Relaxed structures: ZrO2

In ZrO2, one Zr atom in 10 was replaced by Ti, Y or Nb. All runs used one cell of 30 atoms, in which the atoms and the lattice relaxed.

Ti substituting for Zr in ZrO2 (I41/amd), 1 in 10, relaxed in PBEsol (Quantum ESPRESSO):
{"group": "I-4", "cell": {"a": 8.889, "c": 10.556}, "sites": [["O", "4e", 0, 0, 0.1919], ["O", "4f", 0, 0.5, 0.0484], ["O", "8g", 0.0952, 0.1926, 0.9583], ["O", "8g", 0.0969, 0.2, 0.5495], ["O", "8g", 0.0981, 0.7031, 0.2965], ["O", "8g", 0.1046, 0.6993, 0.7003], ["Ti", "2a", 0, 0, 0], ["Zr", "2c", 0, 0.5, 0.25], ["Zr", "8g", 0.0959, 0.1977, 0.7521], ["Zr", "8g", 0.1051, 0.6996, 0.4984]]}

Y substituting for Zr in ZrO2 (I41/amd), 1 in 10, spin-polarized, relaxed in PBEsol (Quantum ESPRESSO):
{"group": "I-4", "cell": {"a": 9.011, "c": 10.704}, "sites": [["O", "4e", 0, 0, 0.2143], ["O", "4f", 0, 0.5, 0.048], ["O", "8g", 0.0945, 0.7007, 0.7052], ["O", "8g", 0.1016, 0.6965, 0.3001], ["O", "8g", 0.1022, 0.1994, 0.5475], ["O", "8g", 0.1078, 0.2073, 0.9446], ["Y", "2a", 0, 0, 0], ["Zr", "2c", 0, 0.5, 0.25], ["Zr", "8g", 0.0973, 0.7004, 0.5017], ["Zr", "8g", 0.1039, 0.1999, 0.7494]]}

Nb substituting for Zr in ZrO2 (I41/amd), 1 in 10, spin-polarized, relaxed in PBEsol (Quantum ESPRESSO):
{"group": "I-4", "cell": {"a": 8.948, "c": 10.555}, "sites": [["Nb", "2a", 0, 0, 0], ["O", "4e", 0, 0, 0.1938], ["O", "4f", 0, 0.5, 0.048], ["O", "8g", 0.0982, 0.7019, 0.2968], ["O", "8g", 0.0985, 0.2, 0.5493], ["O", "8g", 0.0988, 0.1974, 0.9552], ["O", "8g", 0.1019, 0.7005, 0.7024], ["Zr", "2c", 0, 0.5, 0.25], ["Zr", "8g", 0.0996, 0.2004, 0.751], ["Zr", "8g", 0.1016, 0.6999, 0.4994]]}
